Relaxed structures: LiScBi2O7

The amount of N in LiScBi2O7 was varied, by putting it in place of one O atom (site 3 of 4) in cells of 33, 22 and 11 atoms. In each cell the atoms and the lattice relaxed.

LiScBi2O7 (C2), relaxed in PBEsol (SIESTA):
{"group": "C2", "cell": {"a": 7.255, "b": 7.81, "c": 5.371, "beta": 100.24}, "sites": [["Bi", "4c", 0.2431, 0.4903, 0.5691], ["Li", "2a", 0, 0.2366, 0], ["O", "2b", 0, 0.0925, 0.5], ["O", "4c", 0.0302, 0.4296, 0.256], ["O", "4c", 0.1451, 0.7421, 0.3408], ["O", "4c", 0.2324, 0.1147, 0.0861], ["Sc", "2a", 0, 0.6419, 0]]}

N substituting for O (site 3 of 4) in LiScBi2O7 (C2), 4.76% N, spin-polarized, relaxed in PBE (VASP):
{"group": "C2", "cell": {"a": 14.275, "b": 7.954, "c": 8.169, "beta": 90.9}, "sites": [["Bi", "4c", 0.0583, 0.0101, 0.3132], ["Bi", "4c", 0.1107, 0.5142, 0.3525], ["Bi", "4c", 0.2237, 0.5122, 0.9769], ["Li", "2a", 0, 0.7578, 0], ["Li", "4c", 0.1716, 0.2602, 0.6672], ["N", "2b", 0, 0.3958, 0.5], ["O", "4c", 0.0436, 0.8796, 0.8113], ["O", "4c", 0.0592, 0.2509, 0.2095], ["O", "4c", 0.0776, 0.568, 0.1068], ["O", "4c", 0.0916, 0.0702, 0.5569], ["O", "4c", 0.1059, 0.7564, 0.4552], ["O", "4c", 0.1206, 0.3868, 0.8484], ["O", "4c", 0.1697, 0.9229, 0.173], ["O", "4c", 0.2131, 0.3843, 0.478], ["O", "4c", 0.2282, 0.7576, 0.8815], ["O", "4c", 0.2418, 0.07, 0.7785], ["Sc", "2a", 0, 0.3608, 0], ["Sc", "4c", 0.1665, 0.8628, 0.668]]}

N substituting for O (site 3 of 4) in LiScBi2O7 (C2), 4.76% N, spin-polarized, relaxed in PBEsol (SIESTA):
{"group": "C2", "cell": {"a": 14.048, "b": 7.838, "c": 8.199, "beta": 91.02}, "sites": [["Bi", "4c", 0.0588, 0.0096, 0.3158], ["Bi", "4c", 0.1106, 0.5123, 0.3506], ["Bi", "4c", 0.223, 0.5101, 0.9771], ["Li", "2a", 0, 0.759, 0], ["Li", "4c", 0.1753, 0.2642, 0.669], ["N", "2b", 0, 0.3832, 0.5], ["O", "4c", 0.0468, 0.8834, 0.8166], ["O", "4c", 0.0658, 0.2544, 0.207], ["O", "4c", 0.0771, 0.5692, 0.1018], ["O", "4c", 0.0911, 0.0742, 0.5633], ["O", "4c", 0.101, 0.7597, 0.4587], ["O", "4c", 0.1155, 0.388, 0.8433], ["O", "4c", 0.1743, 0.9083, 0.1831], ["O", "4c", 0.2178, 0.3881, 0.4819], ["O", "4c", 0.2316, 0.7609, 0.8799], ["O", "4c", 0.2419, 0.0704, 0.7755], ["Sc", "2a", 0, 0.3573, 0], ["Sc", "4c", 0.1659, 0.861, 0.669]]}

N substituting for O (site 3 of 4) in LiScBi2O7 (C2), 7.14% N, spin-polarized, relaxed in PBE (VASP):
{"group": "C2", "cell": {"a": 11.796, "b": 8.002, "c": 7.274, "beta": 115.19}, "sites": [["Bi", "4c", 0.0371, 0.2373, 0.2909], ["Bi", "4c", 0.0392, 0.7348, 0.7958], ["Li", "4c", 0.2451, 0.492, 0.2422], ["N", "2b", 0, 0.8537, 0.5], ["O", "2a", 0, 0.3266, 0], ["O", "4c", 0.0828, 0.4934, 0.7327], ["O", "4c", 0.0861, 0.9968, 0.2375], ["O", "4c", 0.1186, 0.6809, 0.149], ["O", "4c", 0.1194, 0.1804, 0.6548], ["O", "4c", 0.2025, 0.3651, 0.4323], ["O", "4c", 0.2036, 0.8665, 0.9355], ["Sc", "4c", 0.2495, 0.387, 0.7507]]}

N substituting for O (site 3 of 4) in LiScBi2O7 (C2), 7.14% N, spin-polarized, relaxed in PBEsol (SIESTA):
{"group": "C2", "cell": {"a": 11.777, "b": 7.867, "c": 7.253, "beta": 116.1}, "sites": [["Bi", "4c", 0.036, 0.2396, 0.2916], ["Bi", "4c", 0.0388, 0.7377, 0.7961], ["Li", "4c", 0.2428, 0.4894, 0.2396], ["N", "2b", 0, 0.867, 0.5], ["O", "2a", 0, 0.342, 0], ["O", "4c", 0.0791, 0.4895, 0.7215], ["O", "4c", 0.0809, 0.9929, 0.2255], ["O", "4c", 0.1207, 0.6798, 0.1484], ["O", "4c", 0.1219, 0.1771, 0.6509], ["O", "4c", 0.2096, 0.3622, 0.4382], ["O", "4c", 0.2116, 0.8628, 0.9432], ["Sc", "4c", 0.2499, 0.3888, 0.7494]]}

N substituting for O (site 3 of 4) in LiScBi2O7 (C2), 14.3% N, spin-polarized, relaxed in PBE (VASP) (doubtful):
11
Lattice="3.5703 -4.1861 -0.0128 3.5703 4.1861 -0.0128 -1.2525 0 5.3438" pbc="T T T"
Li 3.57 -2.102 -0.013
Sc 3.57 1.111 -0.013
O 1.497 0.936 0.448
O 3.478 -0.56 1.406
O 4.2 2.097 1.669
Bi 1.281 -0.199 2.155
N 2.944 -3.353 2.659
Bi 4.607 -0.199 3.163
O 1.688 2.097 3.649
O 2.41 -0.56 3.912
O 4.391 0.936 4.87

N substituting for O (site 3 of 4) in LiScBi2O7 (C2), 14.3% N, spin-polarized, relaxed in PBEsol (SIESTA):
11
Lattice="3.6081 -3.9914 0.0163 3.6081 3.9914 0.0163 -1.2225 0 5.2603" pbc="T T T"
Li 3.608 -2.025 0.016
Sc 3.608 1.078 0.016
O 1.542 0.863 0.341
O 3.478 -0.571 1.383
O 4.211 1.921 1.808
Bi 1.325 -0.11 2.184
N 2.997 -3.065 2.646
Bi 4.669 -0.11 3.109
O 1.783 1.921 3.485
O 2.515 -0.571 3.91
O 4.452 0.863 4.952
